Relaxed structures: GaAl2N3

One point defect at a time was put into strained GaAl2N3: Al vacancy (site 2 of 2); N vacancy (next to 4 Al); Al-on-Ga antisite. The perfect cell has 24 atoms. Its lattice was held, and the atoms relaxed.

GaAl2N3 (P3m1), under +2% of biaxial strain in the (0001) plane ({111} on the underlying cubic axes), relaxed in PBE (VASP):
{"group": "P3m1", "cell": {"a": 3.21, "c": 7.654}, "sites": [["Al", "1a", 0, 0, 0.0015], ["Al", "1b", "1/3", "2/3", 0.3294], ["Ga", "1c", "2/3", "1/3", 0.6656], ["N", "1a", 0, 0, 0.2512], ["N", "1b", "1/3", "2/3", 0.5776], ["N", "1c", "2/3", "1/3", 0.9247]]}

A neutral Al vacancy (site 2 of 2) in GaAl2N3 (P3m1), under +2% of biaxial strain in the (0001) plane ({111} on the underlying cubic axes), 24-atom cell, spin-polarized, relaxed in PBE (VASP):
{"group": "P3m1", "cell": {"a": 6.42, "c": 7.654}, "sites": [["Al", "1b", "1/3", "2/3", 0.996], ["Al", "3d", 0.0041, 0.502, 0.6682], ["Al", "3d", 0.3358, 0.1679, 0.0019], ["Ga", "1c", "2/3", "1/3", 0.3403], ["Ga", "3d", 0.1678, 0.3356, 0.3342], ["N", "1a", 0, 0, 0.3913], ["N", "1b", "1/3", "2/3", 0.7467], ["N", "1c", "2/3", "1/3", 0.0859], ["N", "3d", 0.0022, 0.5011, 0.4216], ["N", "3d", 0.1673, 0.3346, 0.0723], ["N", "3d", 0.378, 0.189, 0.7582]]}

A neutral N vacancy (next to 4 Al) in GaAl2N3 (P3m1), under +2% of biaxial strain in the (0001) plane ({111} on the underlying cubic axes), 24-atom cell, spin-polarized, relaxed in PBE (VASP):
{"group": "P3m1", "cell": {"a": 6.42, "c": 7.654}, "sites": [["Al", "1a", 0, 0, 0.6693], ["Al", "1b", "1/3", "2/3", 0.9898], ["Al", "3d", 0.3338, 0.1669, 0.9987], ["Al", "3d", 0.503, 0.006, 0.6724], ["Ga", "1c", "2/3", "1/3", 0.335], ["Ga", "3d", 0.1669, 0.3337, 0.3342], ["N", "1a", 0, 0, 0.4212], ["N", "1c", "2/3", "1/3", 0.076], ["N", "3d", 0.0015, 0.5008, 0.4244], ["N", "3d", 0.1668, 0.3337, 0.0743], ["N", "3d", 0.3318, 0.1659, 0.7493]]}

A neutral Al-on-Ga antisite in GaAl2N3 (P3m1), under +2% of biaxial strain in the (0001) plane ({111} on the underlying cubic axes), 24-atom cell, relaxed in PBE (VASP):
{"group": "P3m1", "cell": {"a": 6.42, "c": 7.654}, "sites": [["Al", "1a", 0, 0, 0.3339], ["Al", "1b", "1/3", "2/3", 0.6718], ["Al", "1c", "2/3", "1/3", 0.9973], ["Al", "3d", 0.1661, 0.3322, 0.9997], ["Al", "3d", 0.3323, 0.1662, 0.6691], ["Ga", "3d", 0.5001, 0.0003, 0.3346], ["N", "1a", 0, 0, 0.0828], ["N", "1b", "1/3", "2/3", 0.4233], ["N", "1c", "2/3", "1/3", 0.7465], ["N", "3d", 0.1664, 0.3327, 0.7497], ["N", "3d", 0.3249, 0.1625, 0.4199], ["N", "3d", 0.5002, 0.0004, 0.0752]]}
